MnCoFe2Al8 (P4/mmm)

MnCoFe2Al8 was built from MnFeAl4 (P4/mmm) by making a 1 + 1 superlattice of Mn and Co (001) planes.

The geometry is from PBEsol (our DFT code, 420 eV cutoff) under symmetry constraints. Single-point runs followed with r2SCAN+SOC (VASP). Values from the hybrid HSE06 (our DFT code) follow a separate relaxation.

Computing times, on virtual CPUs of a shared Intel Xeon server
Method | k-points | One run
PBEsol (our DFT code) | 11×11×2 | 2 min on 1 CPU
r2SCAN+SOC (VASP) | 11×11×2 | not given
r2SCAN (our DFT code) | 11×11×2 | 93 s on 1 CPU
HSE06 (our DFT code) | 10×10×2 | 2.1 min on 8 CPUs
PBEsol+DMFT (w2dynamics) | 12×12×2 | not given
One run is the wall time to compute the 12-atom cell from scratch, at fixed geometry with those k-points, plus any analysis of its bands, orbitals and charges, which differs between methods. DMFT's k-points and times are for primitive cells, which can have fewer atoms, and one run covers its bands and all the iterations of its loop.

The formation energy's elemental references include antiferromagnetic fcc Mn. HSE06 tends to make a metal's bands too wide and its moments too large, so a GGA is often nearer to measurement. The density of states is a broadened average over interpolated bands, and can be 20% or more from the value at the Fermi level itself. Bulk MnCoFe2Al8 (1 + 1 superlattice) was computed with parallel spins. At its relaxed geometry under PBEsol, the lower of two antiparallel starts ends within 15 meV per magnetic atom, so the true order is left open.

data_MnCoFe2Al8
_symmetry_space_group_name_H-M 'P4/mmm'
_symmetry_Int_Tables_number 123
_cell_length_a 2.994
_cell_length_b 2.994
_cell_length_c 16.898
_cell_angle_alpha 90
_cell_angle_beta 90
_cell_angle_gamma 90
loop_
_atom_site_label
_atom_site_fract_x
_atom_site_fract_y
_atom_site_fract_z
Al1 0 0 0.1734
Al2 0 0 0.3256
Al3 0.5 0.5 0.0767
Al4 0.5 0.5 0.4225
Co1 0 0 0
Mn1 0 0 0.5
Fe1 0.5 0.5 0.2476

Property | PBEsol | HSE06 | r2SCAN+SOC
Formation energy (eV/atom) | −0.359 | −0.101 | n/a
Spin moment per atom (μB) | 0.11 | 0.14 | 0.23
Volume per atom (Å³) | 12.62 | 12.67 | n/a
Bulk modulus (GPa) | 153 | n/a | n/a
Density of states within 0.4 eV of E_F (states/eV per atom) | 0.43 | 0.08 | 0.24

It has no band gap in PBEsol, and the states at the Fermi level are mainly Mn d, Co d and Fe d. It has none in HSE06 either. Dynamical mean-field theory (PBEsol+DMFT in w2dynamics; U = 7.3 eV and J = 0.88 eV on Co d; U = 6.6 eV and J = 0.82 eV on Fe d; U = 6 eV and J = 0.76 eV on Mn d) describes the paramagnet at 600 K. Such results depend on U and J. The paramagnet is a metal whose quasiparticles are damped, so its mass enhancement is rough. It has a mass enhancement of 2.0 and unscreened d moments of up to 1.0 μB.

At 0 K, PBEsol finds no imaginary vibration at the zone centre.